Relaxed structures: TaSnSe4

In TaSnSe4, a fraction x of the Sn atoms was replaced by Hf. Every composition used one cell of 12 atoms with 2 of these sites, and the atoms and the lattice relaxed.

TaSnSe4 (P2/m), relaxed in rVV10:
{"group": "P2/m", "cell": {"a": 6.017, "b": 3.737, "c": 6.939, "beta": 91.29}, "sites": [["Se", "2m", 0.2629, 0, 0.3046], ["Se", "2n", 0.2568, 0.5, 0.852], ["Sn", "1f", 0, 0.5, 0.5], ["Ta", "1a", 0, 0, 0]]}

TaSnSe4 (P2/m), relaxed in HSE06+D3(BJ):
{"group": "P2/m", "cell": {"a": 5.841, "b": 3.59, "c": 6.666, "beta": 91.19}, "sites": [["Se", "2m", 0.2646, 0, 0.3123], ["Se", "2n", 0.2627, 0.5, 0.847], ["Sn", "1f", 0, 0.5, 0.5], ["Ta", "1a", 0, 0, 0]]}

Ta2HfSnSe8 (C2/m), relaxed in rVV10:
{"group": "C2/m", "cell": {"a": 12.154, "b": 7.539, "c": 8.946, "beta": 131.69}, "sites": [["Hf", "2c", 0, 0, 0.5], ["Se", "4i", 0.0414, 0, 0.8414], ["Se", "4i", 0.0504, 0.5, 0.8536], ["Se", "8j", 0.2219, 0.2377, 0.6848], ["Sn", "2d", 0, 0.5, 0.5], ["Ta", "4e", 0.25, 0.25, 0]]}

Ta2HfSnSe8 (C2/m), relaxed in HSE06+D3(BJ):
{"group": "C2/m", "cell": {"a": 11.713, "b": 7.27, "c": 8.649, "beta": 131.44}, "sites": [["Hf", "2c", 0, 0, 0.5], ["Se", "4i", 0.0378, 0, 0.8412], ["Se", "4i", 0.045, 0.5, 0.8484], ["Se", "8j", 0.2246, 0.2413, 0.6835], ["Sn", "2d", 0, 0.5, 0.5], ["Ta", "4e", 0.25, 0.25, 0]]}

TaHfSe4 (P2/m), relaxed in r2SCAN+D3(BJ):
{"group": "P2/m", "cell": {"a": 6.223, "b": 3.602, "c": 6.268, "beta": 90.29}, "sites": [["Hf", "1f", 0, 0.5, 0.5], ["Se", "2m", 0.2583, 0, 0.3268], ["Se", "2n", 0.2558, 0.5, 0.84], ["Ta", "1a", 0, 0, 0]]}

TaHfSe4 (P2/m), relaxed in rVV10:
{"group": "P2/m", "cell": {"a": 6.245, "b": 3.65, "c": 6.345, "beta": 90.2}, "sites": [["Hf", "1f", 0, 0.5, 0.5], ["Se", "2m", 0.2625, 0, 0.3269], ["Se", "2n", 0.26, 0.5, 0.8396], ["Ta", "1a", 0, 0, 0]]}

TaHfSe4 (P2/m), relaxed in HSE06+D3(BJ):
{"group": "P2/m", "cell": {"a": 5.978, "b": 3.536, "c": 6.158, "beta": 90.36}, "sites": [["Hf", "1f", 0, 0.5, 0.5], ["Se", "2m", 0.2718, 0, 0.3265], ["Se", "2n", 0.2689, 0.5, 0.8403], ["Ta", "1a", 0, 0, 0]]}
